Tetragonal NaCuMnF6 from first principles

The starting structure is that of LiCuCoF6 (P42nm), with Co replaced by Mn, and Li replaced by Na.

VASP relaxed the atoms and the lattice in PBE+U, with PBE PAW potentials (F, Na_pv, Mn_pv, Cu), a 520 eV cutoff, Gaussian smearing of 0.05 eV, U = 3.9 eV on Mn d and 5×5×2 k-points along the computed cell's own vectors. r2SCAN was run once at that geometry, with no U, from the same starting spins. The spins are collinear and spin–orbit coupling is left out, so no moment has an orbital part. An atom's moment is the part within a sphere round it, so the atoms' moments needn't add up to the cell's. In a test, such moments on V to Ni lay typically 0.2 to 0.4 μB from measured ordered moments. In a test, a search of spin orders like the one below ended with antiparallel spins for three in four known antiferromagnets, and with parallel ones for seven in eight ferromagnets.

Computing times, on virtual CPUs of a shared Intel Xeon server
Method | k-points | Work | Runs | Total CPU time
PBE+U (VASP) | 5×5×2 | 1 cell of 18 atoms, relaxed | 25 | 5.4 h
r2SCAN (VASP) | 5×5×2 | 1 cell of 18 atoms, fixed geometry | 1 | 46 min
A total includes any relaxation, mostly from another method's geometry, and further runs for band edges, spin states, other properties or references, whose cells and meshes can differ.

A machine-learned potential finds that the relaxed structure, once disturbed, distorts and gains about 15 meV per atom or more. The PBE+U formation energy is against the pure elements, each relaxed by the same method but with no U on Mn. It includes the fitted corrections of Wang et al. (2021) that the Materials Project uses: −0.462 eV for each F and −1.668 eV for each Mn. In a test on known compounds, such values lay typically 0.05 eV per atom from measured enthalpies, and over 0.18 in one case of ten. It doesn't show whether the crystal is stable against other compounds.

The crystal is tetragonal (P42nm). Its 18-atom cell in extended XYZ format, in Å:
18
Lattice="5.0385 0 0 0 5.0385 0 0 0 9.333" pbc="T T T"
F 0.869 4.17 1.594
F 0.946 4.092 4.421
F 1.004 4.035 7.983
F 4.17 0.869 1.594
F 4.092 0.946 4.421
F 4.035 1.004 7.983
F 1.573 1.573 9.088
F 1.515 1.515 3.317
F 1.65 1.65 6.261
F 3.523 3.523 3.317
F 3.388 3.388 6.261
F 3.466 3.466 9.088
Na 2.519 2.519 1.583
Na 0 0 6.249
Mn 2.519 2.519 7.773
Mn 0 0 3.106
Cu 2.519 2.519 4.646
Cu 0 0 9.312

Spin moments in μB, in the same order of atoms:
PBE+U: −0.06 −0.02 −0.05 −0.06 −0.02 −0.05 −0.02 −0.05 −0.06 −0.05 −0.06 −0.02 0.00 0.00 3.89 3.89 −0.73 −0.73
r2SCAN: −0.04 0.00 −0.03 −0.04 0.00 −0.03 0.00 −0.03 −0.04 −0.03 −0.04 0.00 0.00 0.00 3.77 3.77 −0.76 −0.76

Net spin moment of the 18-atom cell: PBE+U gives 6.00 μB, r2SCAN gives 6.00 μB
Formation energy: PBE+U gives −2.520 eV/atom
Volume: PBE+U gives 13.16 Å³ per atom

In PBE+U the state given has antiparallel spins that don't cancel, and a gap at the computed k-points. Its spins started with sizes of 5 μB on Mn and 1 μB on Cu. The crystal was first relaxed from a start with parallel spins, and two other patterns of signs were then tried at that geometry. The lower lay 58 meV per atom of Cu or Mn below the first state, so it was relaxed in its turn and is the one given. The first had parallel spins, with a net moment of 10.00 μB for this cell. An order that wasn't tried may lie lower. The relaxation kept the symmetry of the atoms and their starting spins. Any distortions of under 0.02 Å were then averaged out.